Relaxed structures: Pt2CuAl

In Pt2CuAl, one Pt atom in 16 was replaced by Mn, Zn or Sn. All runs used one cell of 32 atoms, in which the atoms and the lattice relaxed.

Mn substituting for Pt in Pt2CuAl (P4/mmm), 1 in 16, spin-polarized, relaxed in r2SCAN:
{"group": "Immm", "cell": {"a": 7.87, "b": 7.931, "c": 14.129}, "sites": [["Al", "8l", 0, 0.2487, 0.3763], ["Al", "8l", 0, 0.2603, 0.1291], ["Cu", "8m", 0.2473, 0, 0.3754], ["Cu", "8m", 0.2483, 0, 0.1248], ["Mn", "2a", 0, 0, 0], ["Pt", "2b", 0, 0.5, 0.5], ["Pt", "2c", 0, 0, 0.5], ["Pt", "2d", 0, 0.5, 0], ["Pt", "4i", 0, 0, 0.2473], ["Pt", "4j", 0, 0.5, 0.2517], ["Pt", "8k", 0.25, 0.25, 0.25], ["Pt", "8n", 0.2407, 0.2458, 0]]}

Mn substituting for Pt in Pt2CuAl (P4/mmm), 1 in 16, spin-polarized, relaxed in PBEsol:
{"group": "Immm", "cell": {"a": 7.819, "b": 7.875, "c": 14.134}, "sites": [["Al", "8l", 0, 0.2491, 0.3763], ["Al", "8l", 0, 0.2573, 0.1282], ["Cu", "8m", 0.2467, 0, 0.1247], ["Cu", "8m", 0.248, 0, 0.3756], ["Mn", "2a", 0, 0, 0], ["Pt", "2b", 0, 0.5, 0.5], ["Pt", "2c", 0, 0, 0.5], ["Pt", "2d", 0, 0.5, 0], ["Pt", "4i", 0, 0, 0.2485], ["Pt", "4j", 0, 0.5, 0.2516], ["Pt", "8k", 0.25, 0.25, 0.25], ["Pt", "8n", 0.2413, 0.2456, 0]]}

Mn substituting for Pt in Pt2CuAl (P4/mmm), 1 in 16, spin-polarized, relaxed in r2SCAN+rVV10:
{"group": "Immm", "cell": {"a": 7.845, "b": 7.905, "c": 14.08}, "sites": [["Al", "8l", 0, 0.2487, 0.3763], ["Al", "8l", 0, 0.2598, 0.129], ["Cu", "8m", 0.2475, 0, 0.3754], ["Cu", "8m", 0.248, 0, 0.1248], ["Mn", "2a", 0, 0, 0], ["Pt", "2b", 0, 0.5, 0.5], ["Pt", "2c", 0, 0, 0.5], ["Pt", "2d", 0, 0.5, 0], ["Pt", "4i", 0, 0, 0.2475], ["Pt", "4j", 0, 0.5, 0.2517], ["Pt", "8k", 0.25, 0.25, 0.25], ["Pt", "8n", 0.241, 0.2459, 0]]}

Mn substituting for Pt in Pt2CuAl (P4/mmm), 1 in 16, spin-polarized, relaxed in HSE06:
{"group": "Immm", "cell": {"a": 7.888, "b": 7.956, "c": 14.121}, "sites": [["Al", "8l", 0, 0.2488, 0.3763], ["Al", "8l", 0, 0.2634, 0.1303], ["Cu", "8m", 0.2473, 0, 0.3752], ["Cu", "8m", 0.2489, 0, 0.125], ["Mn", "2a", 0, 0, 0], ["Pt", "2b", 0, 0.5, 0.5], ["Pt", "2c", 0, 0, 0.5], ["Pt", "2d", 0, 0.5, 0], ["Pt", "4i", 0, 0, 0.2474], ["Pt", "4j", 0, 0.5, 0.2522], ["Pt", "8k", 0.25, 0.25, 0.25], ["Pt", "8n", 0.2408, 0.2468, 0]]}

Mn substituting for Pt in Pt2CuAl (P4/mmm), 1 in 16, spin-polarized, relaxed in HISS:
{"group": "Immm", "cell": {"a": 7.876, "b": 7.947, "c": 14.059}, "sites": [["Al", "8l", 0, 0.2488, 0.3762], ["Al", "8l", 0, 0.2645, 0.1306], ["Cu", "8m", 0.2474, 0, 0.3751], ["Cu", "8m", 0.249, 0, 0.1251], ["Mn", "2a", 0, 0, 0], ["Pt", "2b", 0, 0.5, 0.5], ["Pt", "2c", 0, 0, 0.5], ["Pt", "2d", 0, 0.5, 0], ["Pt", "4i", 0, 0, 0.2475], ["Pt", "4j", 0, 0.5, 0.2525], ["Pt", "8k", 0.25, 0.25, 0.25], ["Pt", "8n", 0.2411, 0.2473, 0]]}

Zn substituting for Pt in Pt2CuAl (P4/mmm), 1 in 16, relaxed in r2SCAN:
{"group": "Immm", "cell": {"a": 7.848, "b": 7.905, "c": 14.182}, "sites": [["Al", "8l", 0, 0.2494, 0.3763], ["Al", "8l", 0, 0.2599, 0.1294], ["Cu", "8m", 0.2447, 0, 0.1246], ["Cu", "8m", 0.249, 0, 0.3754], ["Pt", "2b", 0, 0.5, 0.5], ["Pt", "2c", 0, 0, 0.5], ["Pt", "2d", 0, 0.5, 0], ["Pt", "4i", 0, 0, 0.2496], ["Pt", "4j", 0, 0.5, 0.2531], ["Pt", "8k", 0.25, 0.25, 0.25], ["Pt", "8n", 0.2407, 0.2452, 0], ["Zn", "2a", 0, 0, 0]]}

Zn substituting for Pt in Pt2CuAl (P4/mmm), 1 in 16, relaxed in PBEsol:
{"group": "Immm", "cell": {"a": 7.804, "b": 7.86, "c": 14.195}, "sites": [["Al", "8l", 0, 0.2407, 0.3709], ["Al", "8l", 0, 0.2505, 0.1237], ["Cu", "8m", 0.2449, 0.5, 0.3753], ["Cu", "8m", 0.2491, 0.5, 0.1246], ["Pt", "2a", 0, 0, 0], ["Pt", "2c", 0, 0, 0.5], ["Pt", "2d", 0, 0.5, 0], ["Pt", "4i", 0, 0, 0.2471], ["Pt", "4j", 0, 0.5, 0.2502], ["Pt", "8k", 0.25, 0.25, 0.25], ["Pt", "8n", 0.2413, 0.2545, 0.5], ["Zn", "2b", 0, 0.5, 0.5]]}

Zn substituting for Pt in Pt2CuAl (P4/mmm), 1 in 16, relaxed in r2SCAN+rVV10:
{"group": "Immm", "cell": {"a": 7.822, "b": 7.88, "c": 14.134}, "sites": [["Al", "8l", 0, 0.2405, 0.3707], ["Al", "8l", 0, 0.2505, 0.1237], ["Cu", "8m", 0.2445, 0.5, 0.3754], ["Cu", "8m", 0.2491, 0.5, 0.1246], ["Pt", "2a", 0, 0, 0], ["Pt", "2c", 0, 0, 0.5], ["Pt", "2d", 0, 0.5, 0], ["Pt", "4i", 0, 0, 0.2469], ["Pt", "4j", 0, 0.5, 0.2502], ["Pt", "8k", 0.25, 0.25, 0.25], ["Pt", "8n", 0.241, 0.2547, 0.5], ["Zn", "2b", 0, 0.5, 0.5]]}

Zn substituting for Pt in Pt2CuAl (P4/mmm), 1 in 16, relaxed in HSE06:
{"group": "Immm", "cell": {"a": 7.866, "b": 7.926, "c": 14.157}, "sites": [["Al", "8l", 0, 0.2493, 0.3764], ["Al", "8l", 0, 0.262, 0.1302], ["Cu", "8m", 0.2448, 0, 0.1248], ["Cu", "8m", 0.2491, 0, 0.3754], ["Pt", "2b", 0, 0.5, 0.5], ["Pt", "2c", 0, 0, 0.5], ["Pt", "2d", 0, 0.5, 0], ["Pt", "4i", 0, 0, 0.2499], ["Pt", "4j", 0, 0.5, 0.2536], ["Pt", "8k", 0.25, 0.25, 0.25], ["Pt", "8n", 0.2405, 0.2456, 0], ["Zn", "2a", 0, 0, 0]]}

Zn substituting for Pt in Pt2CuAl (P4/mmm), 1 in 16, relaxed in HISS:
{"group": "Immm", "cell": {"a": 7.849, "b": 7.915, "c": 14.092}, "sites": [["Al", "8l", 0, 0.2493, 0.3763], ["Al", "8l", 0, 0.2623, 0.1304], ["Cu", "8m", 0.2444, 0, 0.1247], ["Cu", "8m", 0.2493, 0, 0.3754], ["Pt", "2b", 0, 0.5, 0.5], ["Pt", "2c", 0, 0, 0.5], ["Pt", "2d", 0, 0.5, 0], ["Pt", "4i", 0, 0, 0.2501], ["Pt", "4j", 0, 0.5, 0.2538], ["Pt", "8k", 0.25, 0.25, 0.25], ["Pt", "8n", 0.2403, 0.2455, 0], ["Zn", "2a", 0, 0, 0]]}

Sn substituting for Pt in Pt2CuAl (P4/mmm), 1 in 16, relaxed in r2SCAN:
{"group": "Immm", "cell": {"a": 7.855, "b": 7.946, "c": 14.362}, "sites": [["Al", "8l", 0, 0.2473, 0.3762], ["Al", "8l", 0, 0.2712, 0.1332], ["Cu", "8m", 0.2477, 0, 0.3745], ["Cu", "8m", 0.2493, 0, 0.1264], ["Pt", "2b", 0, 0.5, 0.5], ["Pt", "2c", 0, 0, 0.5], ["Pt", "2d", 0, 0.5, 0], ["Pt", "4i", 0, 0, 0.2486], ["Pt", "4j", 0, 0.5, 0.2557], ["Pt", "8k", 0.25, 0.25, 0.25], ["Pt", "8n", 0.2445, 0.2489, 0], ["Sn", "2a", 0, 0, 0]]}

Sn substituting for Pt in Pt2CuAl (P4/mmm), 1 in 16, relaxed in PBEsol:
{"group": "Immm", "cell": {"a": 7.812, "b": 7.895, "c": 14.384}, "sites": [["Al", "8l", 0, 0.2473, 0.376], ["Al", "8l", 0, 0.2709, 0.1328], ["Cu", "8m", 0.2476, 0, 0.3745], ["Cu", "8m", 0.2496, 0, 0.1263], ["Pt", "2b", 0, 0.5, 0.5], ["Pt", "2c", 0, 0, 0.5], ["Pt", "2d", 0, 0.5, 0], ["Pt", "4i", 0, 0, 0.2483], ["Pt", "4j", 0, 0.5, 0.2555], ["Pt", "8k", 0.25, 0.25, 0.25], ["Pt", "8n", 0.245, 0.2491, 0], ["Sn", "2a", 0, 0, 0]]}

Sn substituting for Pt in Pt2CuAl (P4/mmm), 1 in 16, relaxed in r2SCAN+rVV10:
{"group": "Immm", "cell": {"a": 7.83, "b": 7.916, "c": 14.323}, "sites": [["Al", "8l", 0, 0.2473, 0.3761], ["Al", "8l", 0, 0.2708, 0.133], ["Cu", "8m", 0.2478, 0, 0.3745], ["Cu", "8m", 0.2492, 0, 0.1263], ["Pt", "2b", 0, 0.5, 0.5], ["Pt", "2c", 0, 0, 0.5], ["Pt", "2d", 0, 0.5, 0], ["Pt", "4i", 0, 0, 0.2486], ["Pt", "4j", 0, 0.5, 0.2557], ["Pt", "8k", 0.25, 0.25, 0.25], ["Pt", "8n", 0.2445, 0.2489, 0], ["Sn", "2a", 0, 0, 0]]}

Sn substituting for Pt in Pt2CuAl (P4/mmm), 1 in 16, relaxed in HSE06:
{"group": "Immm", "cell": {"a": 7.858, "b": 7.957, "c": 14.372}, "sites": [["Al", "8l", 0, 0.2473, 0.3761], ["Al", "8l", 0, 0.2724, 0.1339], ["Cu", "8m", 0.2478, 0, 0.3746], ["Cu", "8m", 0.2489, 0, 0.1265], ["Pt", "2b", 0, 0.5, 0.5], ["Pt", "2c", 0, 0, 0.5], ["Pt", "2d", 0, 0.5, 0], ["Pt", "4i", 0, 0, 0.2489], ["Pt", "4j", 0, 0.5, 0.2559], ["Pt", "8k", 0.25, 0.25, 0.25], ["Pt", "8n", 0.244, 0.2485, 0], ["Sn", "2a", 0, 0, 0]]}

Sn substituting for Pt in Pt2CuAl (P4/mmm), 1 in 16, relaxed in HISS:
{"group": "Immm", "cell": {"a": 7.839, "b": 7.936, "c": 14.322}, "sites": [["Al", "8l", 0, 0.2473, 0.3761], ["Al", "8l", 0, 0.2725, 0.1341], ["Cu", "8m", 0.2481, 0, 0.3746], ["Cu", "8m", 0.2485, 0, 0.1265], ["Pt", "2b", 0, 0.5, 0.5], ["Pt", "2c", 0, 0, 0.5], ["Pt", "2d", 0, 0.5, 0], ["Pt", "4i", 0, 0, 0.2491], ["Pt", "4j", 0, 0.5, 0.2559], ["Pt", "8k", 0.25, 0.25, 0.25], ["Pt", "8n", 0.2437, 0.2482, 0], ["Sn", "2a", 0, 0, 0]]}
